Relaxed structures: Li5ReN4

Films of Li5ReN4 with (010) faces were cut to different thicknesses. Each has the bulk's composition, and bare surfaces. The in-plane lattice was held at the bulk's, and all atoms relaxed.

Li5ReN4 (Pmmn), relaxed in PBEsol (VASP):
{"group": "Pmmn", "origin": 2, "cell": {"a": 6.592, "b": 6.682, "c": 4.866}, "sites": [["Li", "2a", 0.25, 0.25, 0.8021], ["Li", "8g", 0.012, 0.5516, 0.745], ["N", "4e", 0.25, 0.5195, 0.0171], ["N", "4f", 0.0184, 0.75, 0.428], ["Re", "2b", 0.25, 0.75, 0.2218]]}

The (010) surface of Li5ReN4 (Pmmn), 6.7 Å film, relaxed in PBEsol (VASP):
20
Lattice="4.8663 0 0 0 6.5916 0 0 0 19.4213" pbc="T T F"
N 0.133 3.296 6.62
Li 1.489 1.987 6.73
Li 1.489 4.604 6.73
Re 3.869 3.296 8.029
N 2.83 1.777 8.067
N 2.83 4.815 8.067
Li 3.652 0 8.207
Li 1.24 1.687 9.351
Li 1.24 4.905 9.351
N 4.797 3.296 9.624
N 0.069 0 9.798
Li 3.626 1.609 10.07
Li 3.626 4.983 10.07
Li 1.214 3.296 11.214
Re 0.998 0 11.392
N 2.036 1.519 11.354
N 2.036 5.072 11.354
Li 3.378 1.308 12.691
Li 3.378 5.283 12.691
N 4.734 0 12.801

The (010) surface of Li5ReN4 (Pmmn), 10.0 Å film, relaxed in PBEsol (VASP):
30
Lattice="4.8663 0 0 0 6.5916 0 0 0 22.7623" pbc="T T F"
N 0.081 3.296 6.598
Li 1.437 1.985 6.726
Li 1.437 4.607 6.726
Re 3.821 3.296 8.011
N 2.783 1.775 8.065
N 2.783 4.817 8.065
Li 3.605 0 8.218
Li 1.214 1.75 9.374
Li 1.214 4.842 9.374
N 4.752 3.296 9.598
N 0.029 0 9.836
Li 3.595 1.636 10.071
Li 3.595 4.956 10.071
Re 1.026 0 11.381
N 2.035 1.523 11.381
Li 0.928 3.296 11.381
N 2.035 5.069 11.381
Li 3.595 1.636 12.691
Li 3.595 4.956 12.691
N 0.029 0 12.926
N 4.752 3.296 13.164
Li 1.214 1.75 13.389
Li 1.214 4.842 13.389
Li 3.605 0 14.544
N 2.783 1.775 14.697
N 2.783 4.817 14.697
Re 3.821 3.296 14.751
Li 1.437 1.985 16.036
Li 1.437 4.607 16.036
N 0.081 3.296 16.164

The (010) surface of Li5ReN4 (Pmmn), 13.4 Å film, relaxed in PBEsol (VASP):
40
Lattice="4.8663 0 0 0 6.5916 0 0 0 26.1033" pbc="T T F"
N 0.132 3.296 6.6
Li 1.488 1.984 6.725
Li 1.488 4.608 6.725
Re 3.872 3.296 8.012
N 2.834 1.776 8.065
N 2.834 4.816 8.065
Li 3.654 0 8.218
Li 1.267 1.756 9.371
Li 1.267 4.836 9.371
N 4.801 3.296 9.601
N 0.084 0 9.824
Li 3.648 1.638 10.075
Li 3.648 4.954 10.075
Re 1.079 0 11.37
N 2.085 1.525 11.383
Li 0.969 3.296 11.388
N 2.085 5.066 11.383
Li 3.625 1.571 12.713
Li 3.625 5.021 12.713
N 0.08 0 12.908
N 4.786 3.296 13.195
Li 1.241 1.725 13.391
Li 1.241 4.867 13.391
Li 3.897 0 14.715
N 2.782 1.77 14.721
Re 3.788 3.296 14.734
N 2.782 4.821 14.721
Li 1.219 1.658 16.028
Li 1.219 4.934 16.028
N 4.782 3.296 16.279
N 0.065 0 16.503
Li 3.6 1.54 16.732
Li 3.6 5.051 16.732
Li 1.212 3.296 17.885
N 2.033 1.52 18.039
N 2.033 5.071 18.039
Re 0.995 0 18.091
Li 3.378 1.312 19.378
Li 3.378 5.28 19.378
N 4.734 0 19.504
